Relaxed structures: Ta2C

Films of Ta2C with (10-10) faces were cut to different thicknesses. Each has the bulk's composition, and bare surfaces. The in-plane lattice was held at the bulk's, and all atoms relaxed.

The (10-10) surface of Ta2C (P-3m1), 5.4 Å film, relaxed in r2SCAN (VASP):
6
Lattice="3.1133 0 0 0 4.9464 0 0 0 17.4682" pbc="T T F"
Ta 0 3.639 6.737
C 1.557 4.9 7.326
Ta 0 1.242 8.153
Ta 1.557 3.705 9.315
C 0 0.046 10.142
Ta 1.557 1.307 10.731

The (10-10) surface of Ta2C (P-3m1), 8.0 Å film, relaxed in r2SCAN (VASP):
9
Lattice="3.1133 0 0 0 4.9464 0 0 0 20.1491" pbc="T T F"
Ta 0 3.595 6.699
C 1.557 4.867 7.298
Ta 0 1.166 8.174
Ta 1.557 3.655 9.243
C 0 0 10.075
Ta 1.557 1.292 10.906
Ta 0 3.78 11.975
C 1.557 0.08 12.851
Ta 0 1.351 13.451

The (10-10) surface of Ta2C (P-3m1), 10.7 Å film, relaxed in r2SCAN (VASP):
12
Lattice="3.1133 0 0 0 4.9464 0 0 0 22.83" pbc="T T F"
Ta 0 3.567 6.691
C 1.557 4.845 7.283
Ta 0 1.133 8.169
Ta 1.557 3.629 9.227
C 0 4.929 10.064
Ta 1.557 1.25 10.918
Ta 0 3.697 11.912
C 1.557 0.018 12.766
Ta 0 1.317 13.603
Ta 1.557 3.813 14.661
C 0 0.101 15.547
Ta 1.557 1.379 16.139

The (10-10) surface of Ta2C (P-3m1), 13.4 Å film, relaxed in r2SCAN (VASP):
15
Lattice="3.1133 0 0 0 4.9464 0 0 0 25.511" pbc="T T F"
Ta 0 3.562 6.685
C 1.557 4.84 7.274
Ta 0 1.124 8.167
Ta 1.557 3.617 9.212
C 0 4.918 10.055
Ta 1.557 1.231 10.916
Ta 0 3.678 11.886
C 1.557 0 12.755
Ta 0 1.269 13.625
Ta 1.557 3.715 14.595
C 0 0.029 15.456
Ta 1.557 1.33 16.299
Ta 0 3.823 17.344
C 1.557 0.106 18.237
Ta 0 1.384 18.826
